Relaxed structures: MnCu5Sb

In MnCu5Sb, every Cu atom was replaced by Co, Pd, Pt or Au. Each began in the structure of MnCu5Sb, and the atoms and the lattice relaxed within its symmetry.

MnCu5Sb (P4/mmm), spin-polarized, relaxed in LDA (our DFT code):
{"group": "P4/mmm", "cell": {"a": 3.512, "c": 7.709}, "sites": [["Cu", "1c", 0.5, 0.5, 0], ["Cu", "4i", 0, 0.5, 0.2369], ["Mn", "1a", 0, 0, 0], ["Sb", "1d", 0.5, 0.5, 0.5]]}

MnCu5Sb (P4/mmm), spin-polarized, relaxed in r2SCAN (our DFT code):
{"group": "P4/mmm", "cell": {"a": 3.589, "c": 7.883}, "sites": [["Cu", "1c", 0.5, 0.5, 0], ["Cu", "4i", 0, 0.5, 0.2404], ["Mn", "1a", 0, 0, 0], ["Sb", "1d", 0.5, 0.5, 0.5]]}

MnCo5Sb (P4/mmm), spin-polarized, relaxed in LDA (our DFT code):
{"group": "P4/mmm", "cell": {"a": 3.433, "c": 6.979}, "sites": [["Co", "1c", 0.5, 0.5, 0], ["Co", "4i", 0, 0.5, 0.23], ["Mn", "1a", 0, 0, 0], ["Sb", "1d", 0.5, 0.5, 0.5]]}

MnCo5Sb (P4/mmm), spin-polarized, relaxed in r2SCAN (our DFT code) (doubtful):
{"group": "P4/mmm", "cell": {"a": 3.507, "c": 7.752}, "sites": [["Co", "1c", 0.5, 0.5, 0], ["Co", "4i", 0, 0.5, 0.2395], ["Mn", "1a", 0, 0, 0], ["Sb", "1d", 0.5, 0.5, 0.5]]}

MnPd5Sb (P4/mmm), spin-polarized, relaxed in LDA (our DFT code):
{"group": "P4/mmm", "cell": {"a": 3.905, "c": 7.211}, "sites": [["Mn", "1a", 0, 0, 0], ["Pd", "1c", 0.5, 0.5, 0], ["Pd", "4i", 0, 0.5, 0.2582], ["Sb", "1d", 0.5, 0.5, 0.5]]}

MnPd5Sb (P4/mmm), spin-polarized, relaxed in r2SCAN (our DFT code):
{"group": "P4/mmm", "cell": {"a": 3.998, "c": 7.299}, "sites": [["Mn", "1a", 0, 0, 0], ["Pd", "1c", 0.5, 0.5, 0], ["Pd", "4i", 0, 0.5, 0.2627], ["Sb", "1d", 0.5, 0.5, 0.5]]}

MnPt5Sb (P4/mmm), spin-polarized, relaxed in LDA (our DFT code):
{"group": "P4/mmm", "cell": {"a": 3.875, "c": 7.524}, "sites": [["Mn", "1a", 0, 0, 0], ["Pt", "1c", 0.5, 0.5, 0], ["Pt", "4i", 0, 0.5, 0.254], ["Sb", "1d", 0.5, 0.5, 0.5]]}

MnPt5Sb (P4/mmm), spin-polarized, relaxed in r2SCAN (our DFT code):
{"group": "P4/mmm", "cell": {"a": 3.944, "c": 7.585}, "sites": [["Mn", "1a", 0, 0, 0], ["Pt", "1c", 0.5, 0.5, 0], ["Pt", "4i", 0, 0.5, 0.2576], ["Sb", "1d", 0.5, 0.5, 0.5]]}

MnAu5Sb (P4/mmm), spin-polarized, relaxed in LDA (our DFT code):
{"group": "P4/mmm", "cell": {"a": 3.952, "c": 8.218}, "sites": [["Au", "1c", 0.5, 0.5, 0], ["Au", "4i", 0, 0.5, 0.2454], ["Mn", "1a", 0, 0, 0], ["Sb", "1d", 0.5, 0.5, 0.5]]}

MnAu5Sb (P4/mmm), spin-polarized, relaxed in r2SCAN (our DFT code):
{"group": "P4/mmm", "cell": {"a": 4.082, "c": 8.198}, "sites": [["Au", "1c", 0.5, 0.5, 0], ["Au", "4i", 0, 0.5, 0.2481], ["Mn", "1a", 0, 0, 0], ["Sb", "1d", 0.5, 0.5, 0.5]]}

MnPt5Sb (P4/mmm), held on the lattice of MnCu5Sb, spin-polarized, relaxed in PBEsol (VASP) (doubtful):
{"group": "P4/mmm", "cell": {"a": 3.561, "c": 7.821}, "sites": [["Mn", "1a", 0, 0, 0], ["Pt", "1c", 0.5, 0.5, 0], ["Pt", "4i", 0, 0.5, 0.2565], ["Sb", "1d", 0.5, 0.5, 0.5]]}

MnPt5Sb (P4/mmm), held on the lattice of MnCu5Sb, spin-polarized, relaxed in LDA (our DFT code) (doubtful):
{"group": "P4/mmm", "cell": {"a": 3.512, "c": 7.709}, "sites": [["Mn", "1a", 0, 0, 0], ["Pt", "1c", 0.5, 0.5, 0], ["Pt", "4i", 0, 0.5, 0.2563], ["Sb", "1d", 0.5, 0.5, 0.5]]}

MnPt5Sb (P4/mmm), held on the lattice of MnCu5Sb, spin-polarized, relaxed in r2SCAN (our DFT code) (doubtful):
{"group": "P4/mmm", "cell": {"a": 3.589, "c": 7.883}, "sites": [["Mn", "1a", 0, 0, 0], ["Pt", "1c", 0.5, 0.5, 0], ["Pt", "4i", 0, 0.5, 0.2589], ["Sb", "1d", 0.5, 0.5, 0.5]]}
